Relaxed structures: Ca2Sn

In Ca2Sn, one Ca atom in 16 (4-fold site) was replaced by Sr, Y or Ag. All runs used one cell of 24 atoms, in which the atoms and the lattice relaxed.

Ca2Sn (Pnma), relaxed in PBE (VASP):
{"group": "Pnma", "cell": {"a": 7.811, "b": 5.128, "c": 9.602}, "sites": [["Ca", "4c", 0.0213, 0.75, 0.8108], ["Ca", "4c", 0.1632, 0.75, 0.4292], ["Sn", "4c", 0.247, 0.75, 0.1071]]}

Ca2Sn (Pnma), relaxed in revPBE (SIESTA):
{"group": "Pnma", "cell": {"a": 7.977, "b": 5.157, "c": 9.702}, "sites": [["Ca", "4c", 0.0214, 0.75, 0.8141], ["Ca", "4c", 0.1593, 0.75, 0.4298], ["Sn", "4c", 0.2479, 0.75, 0.1083]]}

Sr substituting for Ca (4-fold site) in Ca2Sn (Pnma), 1 in 16, relaxed in PBE (VASP):
24
Lattice="-7.698 5.1942 0.0305 7.698 5.1942 -0.0305 0.0381 5.1942 -9.6665" pbc="T T T"
Ca -5.206 9.09 -8.959
Ca 2.679 9.09 -8.971
Sn 5.912 9.09 -8.792
Sn -1.901 9.09 -8.628
Ca 0.197 6.546 -7.832
Ca 0.197 11.634 -7.832
Ca 4.011 6.385 -6.725
Ca -3.687 6.601 -6.695
Sn 2.059 9.09 -5.856
Sn -5.709 9.09 -5.819
Sr 6.305 9.09 -5.588
Ca -1.232 9.09 -5.513
Ca 1.333 6.493 -4.14
Ca 1.333 11.687 -4.14
Sn 5.746 6.432 -3.802
Sn -1.952 6.553 -3.771
Ca -3.975 9.09 -2.922
Ca 3.694 9.09 -2.924
Ca -0.176 9.09 -1.91
Ca -0.137 3.896 -1.824
Sn -5.811 6.51 -0.981
Sn 1.887 6.476 -1.012
Ca -2.554 6.481 -0.679
Ca 5.144 6.504 -0.71

Sr substituting for Ca (4-fold site) in Ca2Sn (Pnma), 1 in 16, relaxed in revPBE (SIESTA):
24
Lattice="-7.8965 5.2196 0.0324 7.8965 5.2196 -0.0324 0.0411 5.2196 -9.7672" pbc="T T T"
Ca -5.277 9.134 -9.065
Ca 2.785 9.134 -9.071
Sn 6.045 9.134 -8.871
Sn -1.947 9.134 -8.701
Ca 0.21 6.57 -7.958
Ca 0.21 11.699 -7.958
Ca 4.116 6.411 -6.749
Ca -3.781 6.638 -6.717
Sn -5.872 9.134 -5.898
Sn 2.1 9.134 -5.93
Ca -1.215 9.134 -5.562
Sr 6.511 9.134 -5.642
Ca 1.322 6.524 -4.191
Ca 1.322 11.745 -4.191
Sn 5.907 6.462 -3.827
Sn -1.989 6.587 -3.794
Ca -4.077 9.134 -2.991
Ca 3.785 9.134 -3.001
Ca -0.187 9.134 -1.888
Ca -0.145 3.915 -1.803
Sn -5.948 6.541 -1.006
Sn 1.948 6.508 -1.039
Ca -2.665 6.512 -0.676
Ca 5.231 6.537 -0.709

Y substituting for Ca (4-fold site) in Ca2Sn (Pnma), 1 in 16, relaxed in PBE (VASP):
24
Lattice="-7.6712 5.1632 -0.0272 7.6712 5.1632 0.0272 -0.0335 5.1632 -9.5971" pbc="T T T"
Ca -5.18 9.036 -8.922
Ca 2.529 9.036 -8.893
Sn -1.925 9.036 -8.591
Sn 5.798 9.036 -8.525
Ca 0.128 6.477 -7.723
Ca 0.128 11.595 -7.723
Ca 3.967 6.421 -6.663
Ca -3.704 6.487 -6.69
Sn -5.845 9.036 -5.813
Sn 1.983 9.036 -5.788
Y -1.34 3.872 -5.495
Ca -1.262 9.036 -5.494
Ca 1.279 6.464 -4.098
Ca 1.279 11.607 -4.098
Sn -1.975 6.422 -3.846
Sn 5.696 6.486 -3.819
Ca -4.017 9.036 -2.972
Ca 3.649 9.036 -2.901
Ca -0.152 3.872 -1.859
Ca -0.138 9.036 -1.844
Sn -5.788 6.458 -1.026
Sn 1.883 6.45 -0.999
Ca -2.533 6.458 -0.704
Ca 5.138 6.45 -0.677

Y substituting for Ca (4-fold site) in Ca2Sn (Pnma), 1 in 16, relaxed in revPBE (SIESTA):
24
Lattice="-7.8413 5.1953 -0.0319 7.8413 5.1953 0.0319 -0.0398 5.1953 -9.6895" pbc="T T T"
Ca -5.26 9.092 -9.014
Ca 2.609 9.092 -8.984
Sn -1.98 9.092 -8.67
Sn 5.913 9.092 -8.584
Ca 0.128 6.524 -7.824
Ca 0.128 11.66 -7.824
Ca -3.785 6.505 -6.724
Ca 4.056 6.483 -6.692
Sn -5.973 9.092 -5.879
Sn 1.985 9.092 -5.855
Y -1.312 3.896 -5.54
Ca -1.287 9.092 -5.544
Ca 1.266 6.505 -4.143
Ca 1.266 11.679 -4.143
Sn -2.012 6.453 -3.88
Sn 5.829 6.536 -3.848
Ca -4.114 9.092 -3.031
Ca 3.725 9.092 -2.972
Ca -0.156 3.896 -1.847
Ca -0.136 9.092 -1.827
Sn -5.906 6.498 -1.049
Sn 1.936 6.49 -1.017
Ca -2.619 6.497 -0.708
Ca 5.223 6.491 -0.676

Ag substituting for Ca (4-fold site) in Ca2Sn (Pnma), 1 in 16, relaxed in PBE (VASP):
24
Lattice="-7.5415 5.161 -0.024 7.5415 5.161 0.024 -0.0298 5.161 -9.5239" pbc="T T T"
Ca -4.87 9.032 -8.865
Ca 2.056 9.032 -8.826
Sn -1.643 9.032 -8.608
Sn 5.529 9.032 -8.468
Ca 0.074 6.21 -7.489
Ca 0.074 11.854 -7.489
Ca -3.601 6.101 -6.614
Ca 3.941 6.802 -6.59
Sn -5.484 9.032 -5.788
Sn 1.658 9.032 -5.708
Ca -1.572 9.032 -5.512
Ag -0.9 3.871 -5.279
Ca 1.282 6.407 -4.084
Ca -6.26 6.496 -4.108
Sn -1.948 6.36 -3.844
Sn 5.594 6.542 -3.82
Ca 3.66 9.032 -3.034
Ca -3.952 9.032 -2.802
Ca -0.23 3.871 -2.09
Ca -0.097 9.032 -1.916
Sn -5.734 6.423 -1.01
Sn 1.807 6.48 -0.986
Ca -2.413 6.443 -0.703
Ca 5.128 6.459 -0.679

Ag substituting for Ca (4-fold site) in Ca2Sn (Pnma), 1 in 16, relaxed in revPBE (SIESTA):
24
Lattice="-7.6691 5.2022 -0.0192 7.6691 5.2022 0.0192 -0.0238 5.2022 -9.6388" pbc="T T T"
Ca -4.93 9.104 -8.974
Ca 2.124 9.104 -8.938
Sn -1.67 9.104 -8.705
Sn 5.622 9.104 -8.575
Ca 0.087 6.246 -7.601
Ca 0.087 11.962 -7.601
Ca -3.645 6.143 -6.669
Ca 4.024 6.862 -6.649
Sn -5.568 9.104 -5.866
Sn 1.701 9.104 -5.785
Ca -1.56 9.104 -5.572
Ag -0.919 3.902 -5.344
Ca 1.285 6.456 -4.143
Ca 1.285 11.752 -4.143
Sn -1.98 6.423 -3.869
Sn 5.689 6.583 -3.85
Ca 3.724 9.104 -3.086
Ca -4.021 9.104 -2.853
Ca -0.238 3.902 -2.1
Ca -0.106 9.104 -1.921
Sn -5.83 6.472 -1.029
Sn 1.84 6.534 -1.01
Ca -2.477 6.495 -0.702
Ca 5.192 6.511 -0.682
